Relaxed structures: NbB2

In NbB2, one Nb atom in 8 was replaced by Ti, Zr or Mo. All runs used one cell of 24 atoms, in which the atoms and the lattice relaxed.

NbB2 (P6/mmm), relaxed in r2SCAN+D3(BJ)-ATM (our DFT code):
{"group": "P6/mmm", "cell": {"a": 3.094, "c": 3.317}, "sites": [["B", "2d", "1/3", "2/3", 0.5], ["Nb", "1a", 0, 0, 0]]}

Ti substituting for Nb in NbB2 (P6/mmm), 1 in 8, relaxed in r2SCAN (our DFT code):
{"group": "P6/mmm", "cell": {"a": 6.188, "c": 6.621}, "sites": [["B", "4h", "1/3", "2/3", 0.2496], ["B", "12o", 0.1656, 0.3312, 0.2473], ["Nb", "1b", 0, 0, 0.5], ["Nb", "3f", 0, 0.5, 0], ["Nb", "3g", 0, 0.5, 0.5], ["Ti", "1a", 0, 0, 0]]}

Ti substituting for Nb in NbB2 (P6/mmm), 1 in 8, relaxed in PBEsol (our DFT code):
{"group": "P6/mmm", "cell": {"a": 6.174, "c": 6.552}, "sites": [["B", "4h", "1/3", "2/3", 0.2496], ["B", "12o", 0.1656, 0.3312, 0.2473], ["Nb", "1b", 0, 0, 0.5], ["Nb", "3f", 0, 0.5, 0], ["Nb", "3g", 0, 0.5, 0.5], ["Ti", "1a", 0, 0, 0]]}

Ti substituting for Nb in NbB2 (P6/mmm), 1 in 8, relaxed in AM05 (VASP):
{"group": "P6/mmm", "cell": {"a": 6.172, "c": 6.523}, "sites": [["B", "4h", "1/3", "2/3", 0.2496], ["B", "12o", 0.1657, 0.3313, 0.2474], ["Nb", "1b", 0, 0, 0.5], ["Nb", "3f", 0, 0.5, 0], ["Nb", "3g", 0, 0.5, 0.5], ["Ti", "1a", 0, 0, 0]]}

Ti substituting for Nb in NbB2 (P6/mmm), 1 in 8, relaxed in r2SCAN+D3(BJ)-ATM (our DFT code):
{"group": "P6/mmm", "cell": {"a": 6.175, "c": 6.599}, "sites": [["B", "4h", "1/3", "2/3", 0.2496], ["B", "12o", 0.1656, 0.3312, 0.2473], ["Nb", "1b", 0, 0, 0.5], ["Nb", "3f", 0, 0.5, 0], ["Nb", "3g", 0, 0.5, 0.5], ["Ti", "1a", 0, 0, 0]]}

Zr substituting for Nb in NbB2 (P6/mmm), 1 in 8, relaxed in r2SCAN (our DFT code):
{"group": "P6/mmm", "cell": {"a": 6.218, "c": 6.702}, "sites": [["B", "4h", "1/3", "2/3", 0.2512], ["B", "12o", 0.1673, 0.3346, 0.2522], ["Nb", "1b", 0, 0, 0.5], ["Nb", "3f", 0, 0.5, 0], ["Nb", "3g", 0, 0.5, 0.5], ["Zr", "1a", 0, 0, 0]]}

Zr substituting for Nb in NbB2 (P6/mmm), 1 in 8, relaxed in PBEsol (our DFT code):
{"group": "P6/mmm", "cell": {"a": 6.204, "c": 6.63}, "sites": [["B", "4h", "1/3", "2/3", 0.251], ["B", "12o", 0.1673, 0.3346, 0.2521], ["Nb", "1b", 0, 0, 0.5], ["Nb", "3f", 0, 0.5, 0], ["Nb", "3g", 0, 0.5, 0.5], ["Zr", "1a", 0, 0, 0]]}

Zr substituting for Nb in NbB2 (P6/mmm), 1 in 8, relaxed in AM05 (VASP):
{"group": "P6/mmm", "cell": {"a": 6.203, "c": 6.6}, "sites": [["B", "4h", "1/3", "2/3", 0.251], ["B", "12o", 0.1673, 0.3346, 0.2522], ["Nb", "1b", 0, 0, 0.5], ["Nb", "3f", 0, 0.5, 0], ["Nb", "3g", 0, 0.5, 0.5], ["Zr", "1a", 0, 0, 0]]}

Zr substituting for Nb in NbB2 (P6/mmm), 1 in 8, relaxed in r2SCAN+D3(BJ)-ATM (our DFT code):
{"group": "P6/mmm", "cell": {"a": 6.206, "c": 6.681}, "sites": [["B", "4h", "1/3", "2/3", 0.2511], ["B", "12o", 0.1673, 0.3346, 0.2522], ["Nb", "1b", 0, 0, 0.5], ["Nb", "3f", 0, 0.5, 0], ["Nb", "3g", 0, 0.5, 0.5], ["Zr", "1a", 0, 0, 0]]}

Mo substituting for Nb in NbB2 (P6/mmm), 1 in 8, relaxed in r2SCAN (our DFT code):
{"group": "P6/mmm", "cell": {"a": 6.19, "c": 6.628}, "sites": [["B", "4h", "1/3", "2/3", 0.2491], ["B", "12o", 0.1663, 0.3325, 0.2493], ["Mo", "1a", 0, 0, 0], ["Nb", "1b", 0, 0, 0.5], ["Nb", "3f", 0, 0.5, 0], ["Nb", "3g", 0, 0.5, 0.5]]}

Mo substituting for Nb in NbB2 (P6/mmm), 1 in 8, relaxed in PBEsol (our DFT code):
{"group": "P6/mmm", "cell": {"a": 6.178, "c": 6.559}, "sites": [["B", "4h", "1/3", "2/3", 0.249], ["B", "12o", 0.1663, 0.3326, 0.2494], ["Mo", "1a", 0, 0, 0], ["Nb", "1b", 0, 0, 0.5], ["Nb", "3f", 0, 0.5, 0], ["Nb", "3g", 0, 0.5, 0.5]]}

Mo substituting for Nb in NbB2 (P6/mmm), 1 in 8, relaxed in AM05 (VASP):
{"group": "P6/mmm", "cell": {"a": 6.177, "c": 6.529}, "sites": [["B", "4h", "1/3", "2/3", 0.249], ["B", "12o", 0.1663, 0.3326, 0.2495], ["Mo", "1a", 0, 0, 0], ["Nb", "1b", 0, 0, 0.5], ["Nb", "3f", 0, 0.5, 0], ["Nb", "3g", 0, 0.5, 0.5]]}

Mo substituting for Nb in NbB2 (P6/mmm), 1 in 8, relaxed in r2SCAN+D3(BJ)-ATM (our DFT code):
{"group": "P6/mmm", "cell": {"a": 6.178, "c": 6.606}, "sites": [["B", "4h", "1/3", "2/3", 0.2491], ["B", "12o", 0.1663, 0.3325, 0.2493], ["Mo", "1a", 0, 0, 0], ["Nb", "1b", 0, 0, 0.5], ["Nb", "3f", 0, 0.5, 0], ["Nb", "3g", 0, 0.5, 0.5]]}
